Hexagonal BaAsSi from first principles

BaAsSi was derived from BaGeSi (P-6m2) by replacing Ge by As.

Our DFT code relaxed the cell in r2SCAN, with our DFT code's soft PAW datasets, plane waves to 500 eV, Gaussian smearing of 0.1 eV. A copy was also relaxed with PBEsol (our DFT code).

Computing times, on virtual CPUs of a shared AMD EPYC server
Method | k-points | One run
r2SCAN (our DFT code) | 10×10×7 | 34 s on 1 CPU
PBEsol (our DFT code) | 10×10×7 | 19 s on 1 CPU
SCAN (VASP) | 10×10×7 | not given
HSE06 (our DFT code) | 8×8×6 | 70 s on 2 CPUs
sX-LDA (VASP) | 8×8×6 | not given
One run is the wall time to compute the 3-atom cell from scratch, at fixed geometry with those k-points, plus any analysis of its bands, orbitals and charges, which differs between methods. sX-LDA (VASP) takes its exact exchange from every second k-point along each axis.

The plasma energy is the unscreened one, from the bands' slopes on the Fermi surface, which was sampled on a fine grid of its own, and not on the k-mesh. It is not the plasmon's energy, which is shifted by transitions between bands. Among metals that have been measured, Drude fits to optical data mostly come within 10% of such values for simple and noble metals. They are up to about 40% lower for transition metals and their compounds, and lower still for strongly correlated ones. The mean over directions is a root mean square, and can be far from the value in any one direction: here the values in the basal plane and along c differ by a factor of up to 1.9. The product ρλ of resistivity and mean free path follows from the Fermi surface alone, which was sampled on a fine grid of its own, and not on the k-mesh. It assumes one mean free path λ for all electrons, and gives neither ρ nor λ by itself. The smaller it is, the less resistivity a thin film's or wire's surfaces add. As a guide to real films it is rough: among metals that have been measured, fits to resistivity against thickness match it for some, and are larger for most, at times tenfold. The mean over directions is a harmonic one, and can be far from the value in any one direction: here the values in the basal plane and along c differ by a factor of up to 2.9.

data_BaAsSi
_symmetry_space_group_name_H-M 'P-6m2'
_symmetry_Int_Tables_number 187
_cell_length_a 4.458
_cell_length_b 4.458
_cell_length_c 4.847
_cell_angle_alpha 90
_cell_angle_beta 90
_cell_angle_gamma 120
loop_
_atom_site_label
_atom_site_fract_x
_atom_site_fract_y
_atom_site_fract_z
Si1 0.6667 0.3333 0.5
As1 0.3333 0.6667 0.5
Ba1 0 0 0

Property | r2SCAN | PBEsol
Formation energy (eV/atom) | −0.600 | −0.562
Volume per atom (Å³) | 27.80 | 26.54
Drude plasma energy (mean over directions), in eV | 4.95 | 5.00
Resistivity times mean free path, ρλ (mean over directions), in 10⁻¹⁶ Ω m² | 17.1 | 15.3

It has no band gap in r2SCAN, and the states at the Fermi level are mainly Si p and As p. It has none in HSE06 or sX-LDA either.

At 0 K, PBEsol finds no imaginary vibration in a supercell of 144 atoms.